Relaxed structures: NaAlO2

One point defect at a time was put into NaAlO2: Na vacancy; Al vacancy; H interstitial. The perfect cell has 52 atoms. Its lattice was held, and the atoms relaxed.

A neutral Na vacancy in NaAlO2 (R-3m), 52-atom cell, spin-polarized, relaxed in PBE:
{"group": "R-3", "cell": {"a": 10.453, "c": 16.079}, "sites": [["Al", "3b", 0, 0, 0.5], ["Al", "18f", 0.0259, 0.5903, 0.1659], ["Al", "18f", 0.051, 0.1784, 0.8332], ["Na", "18f", 0.0403, 0.5929, 0.6666], ["Na", "18f", 0.052, 0.1804, 0.3334], ["O", "6c", 0, 0, 0.2312], ["O", "18f", 0.0238, 0.5886, 0.4367], ["O", "18f", 0.0249, 0.5905, 0.8968], ["O", "18f", 0.0514, 0.1797, 0.5627], ["O", "18f", 0.0517, 0.1808, 0.1078]]}

A neutral Al vacancy in NaAlO2 (R-3m), 52-atom cell, spin-polarized, relaxed in PBE:
{"group": "R-3", "cell": {"a": 10.453, "c": 16.079}, "sites": [["Al", "18f", 0.0259, 0.5896, 0.1661], ["Al", "18f", 0.0503, 0.1791, 0.8317], ["Na", "3a", 0, 0, 0], ["Na", "18f", 0.031, 0.5955, 0.6643], ["Na", "18f", 0.0506, 0.1763, 0.3377], ["O", "6c", 0, 0, 0.2312], ["O", "18f", 0.0251, 0.5884, 0.437], ["O", "18f", 0.0272, 0.5908, 0.8979], ["O", "18f", 0.051, 0.1775, 0.1047], ["O", "18f", 0.0572, 0.1989, 0.5646]]}

A neutral H interstitial in NaAlO2 (R-3m), 52-atom cell, spin-polarized, relaxed in PBE:
53
Lattice="-1.6739 5.3596 5.7984 5.8585 5.3596 -1.4496 -4.1847 5.3596 -4.3488" pbc="T T T"
O 0.833 9.011 -4.352
Na -1.725 5.366 -2.991
O -3.345 6.981 -2.888
O 1.663 6.981 -2.903
Al -0.001 8.009 -2.897
O -1.675 9.023 -2.907
O 3.299 8.976 -2.9
Na 1.685 10.678 -2.895
O 0.002 12.345 -2.895
Al -2.509 8.009 -1.45
Al -0.837 2.64 -1.449
H -0.835 4.651 -1.45
Na 0.944 5.366 -1.448
O -0.837 7.041 -1.45
O 4.183 6.985 -1.448
Al 2.507 7.999 -1.444
O -4.185 9.011 -1.444
O 0.844 9.023 -1.446
Na -0.837 10.681 -1.45
Al 0.836 13.361 -1.447
Al 1.681 2.639 0.001
O 0.023 3.616 0.042
Na 3.363 5.319 0.011
O -3.353 6.994 0.005
O 1.681 6.994 0.002
Al -0.002 8.009 -0.002
O -1.68 9.023 0.005
O 3.351 9.01 0.006
Na -3.346 10.679 -0.018
Na 1.657 10.679 0.008
O -0.005 12.345 0
Al -1.676 13.36 -0.001
Na -0.013 16.038 -0.002
Na -1.73 5.366 0.09
Na 0.834 5.318 1.437
O -0.829 6.981 1.442
Al -2.514 7.999 1.443
Al 2.513 8.001 1.449
O 0.842 9.011 1.447
O 2.51 12.344 1.447
O -2.513 12.353 1.443
Al 0.827 13.349 1.446
Al -0.835 2.63 1.461
O -4.191 9.01 1.45
Na -0.846 10.678 1.458
Na -1.669 5.319 2.912
O 1.676 6.986 2.895
Al 0.009 7.99 2.892
O -1.649 8.976 2.857
O 3.348 9.01 2.899
Na 1.683 10.678 2.889
O -0.835 6.985 4.35
O 0.84 9.01 4.343
